Crystal record: CoNi12Au3 (P4/mmm)

CoNi12Au3 was built from CoNi12Cu3 (P4/mmm) by replacing Cu by Au.

Method
r2SCAN: meta-GGA DFT (our DFT code), gave the structure
PBEsol: plane-wave DFT (our DFT code), relaxed for itself
PET-OMat-S: machine-learned potential, relaxed for itself

Computing times, on virtual CPUs of a shared AMD EPYC server
Method | k-points | One run
r2SCAN (our DFT code) | 9×9×2 | 85 s on 2 CPUs
PBEsol (our DFT code) | 9×9×2 | 97 s on 1 CPU
r2SCAN+rVV10 (our DFT code) | 9×9×2 | 65 s on 2 CPUs
HSE06 (our DFT code) | 9×9×2 | 2.3 min on 16 CPUs
PET-OMat-S | n/a | under 1 s on 1 CPU
One run is the wall time to compute the 16-atom cell from scratch, at fixed geometry with those k-points, plus any analysis of its bands, orbitals and charges, which differs between methods.

r2SCAN: This metal's shear constants change too much with the k-mesh or smearing to give. r2SCAN tends to overstate a metal's moments. The spins were started parallel, and another order may lie lower.

Structure
The crystal is tetragonal (P4/mmm). Its primitive cell in POSCAR format:
CoNi12Au3
1.0
3.6313 0 0
0 3.6313 0
0 0 14.4024
Co Ni Au
1 12 3
Direct
0 0 0
0.5 0.5 0
0.5 0.5 0.5
0.5 0.5 0.2439
0.5 0.5 0.7561
0 0.5 0.1124
0 0.5 0.8876
0.5 0 0.1124
0.5 0 0.8876
0 0.5 0.3716
0 0.5 0.6284
0.5 0 0.3716
0.5 0 0.6284
0 0 0.5
0 0 0.2424
0 0 0.7576

Stability
At 0 K, PBEsol finds no imaginary vibration at the zone centre. In r2SCAN it is unstable against its elements.

Properties
Property | Method and value
Formation energy (eV/atom) | r2SCAN gives 0.086, PBEsol gives 0.066, PET-OMat-S gives 0.062
Spin moment per atom (μB) | r2SCAN gives 0.64, PBEsol gives 0.53
Volume per atom (Å³) | r2SCAN gives 11.87, PBEsol gives 11.65, PET-OMat-S gives 12.13
Bulk modulus (GPa) | r2SCAN gives 199, PBEsol gives 217, PET-OMat-S gives 188

It has no band gap in r2SCAN, and the states at the Fermi level are mainly Ni d. VdW-DF2 in the program VASP disagrees on the volume per atom, giving 13.38 Å³.